Relaxed structures: Gd2BiO2

In Gd2BiO2, a fraction x of the Gd atoms was replaced by La. Every composition used one cell of 10 atoms with 4 of these sites, and the atoms and the lattice relaxed.

Gd2BiO2 (Fmmm), spin-polarized, relaxed in PBEsol (VASP):
{"group": "Fmmm", "cell": {"a": 5.476, "b": 5.477, "c": 13.48}, "sites": [["Bi", "4a", 0, 0, 0], ["Gd", "8i", 0, 0, 0.3343], ["O", "8f", 0.25, 0.25, 0.25]]}

La2BiO2 (Fmmm), relaxed in PBEsol (VASP):
{"group": "Fmmm", "cell": {"a": 5.696, "b": 5.702, "c": 14.043}, "sites": [["Bi", "4a", 0, 0, 0], ["La", "8i", 0, 0, 0.3361], ["O", "8f", 0.25, 0.25, 0.25]]}
